Monoclinic K2CdThTeS3 from first principles

This crystal was modelled from Li2CaThTe4 (P2/m) by replacing Ca by Cd, then replacing Li by K, then replacing 75% of the Te by S in an ordered pattern.

The geometry is from r2SCAN (our DFT code, 500 eV cutoff) under symmetry constraints. Single-point runs followed with the hybrid HSE06 (VASP). Values from PBEsol (our DFT code) follow a separate relaxation.

Computing times, on virtual CPUs of a shared Intel Xeon server
Method | k-points | One run
r2SCAN (our DFT code) | 3×6×4 | 3.1 min on 1 CPU
PBEsol (our DFT code) | 3×6×4 | 2 min on 1 CPU
r2SCAN+D4 (our DFT code) | 3×6×4 | 4.7 min on 1 CPU
HSE06 (VASP) | 2×4×3 | not given
One run is the wall time to compute the 8-atom cell from scratch, at fixed geometry with those k-points, plus any analysis of its bands, orbitals and charges, which differs between methods. Semilocal runs correct the energies, forces and stresses of HSE06 (VASP) for a coarse k-mesh, and a single run's time leaves them out.

Spin-orbit coupling is left out of the properties listed below, though the crystal holds Te and Th. The formation energy's elemental references include the S8 molecule. The HSE06 k-mesh is coarse, which can put its gap about 0.05 eV off.

Monoclinic, Pm (No. 6), with a = 7.615 Å, b = 4.193 Å, c = 7.943 Å, β = 110.7°
K 1a (0.000, 0, 0.017), 1b (0.526, 1/2, 0.008)
Cd 1b (0.957, 1/2, 0.516)
S 1a (0.762, 0, 0.301), 1b (0.306, 1/2, 0.276), 1b (0.717, 1/2, 0.706)
Te 1a (0.222, 0, 0.695)
Th 1a (0.510, 0, 0.480)

Th has 5 S at 2.77 to 2.85 and 1 Te at 3.22 Å; Cd has 3 S at 2.75 to 2.78 and 2 Te at 2.91 Å.

At 0 K, r2SCAN finds no imaginary vibration at the zone centre. Its r2SCAN energy of mixing from K2CdThTe4 and K2CdThS4 in the P2/m structure is −9 meV/atom.

Band gap (eV): r2SCAN gives 1.61, HSE06 gives 1.97, PBEsol gives 1.22
Formation energy (eV/atom): r2SCAN gives −1.558, PBEsol gives −1.309
Volume per atom (Å³): r2SCAN gives 29.66, PBEsol gives 28.76
Mean static permittivity: r2SCAN gives 11.9, PBEsol gives 12.6
Bulk modulus (GPa): PBEsol gives 32
Harmonic-mean electron mass (m_e): r2SCAN gives 0.638, HSE06 gives 0.586

In r2SCAN the gap is indirect; the valence edge is mainly Te p; the conduction edge is mainly Cd s and Th d.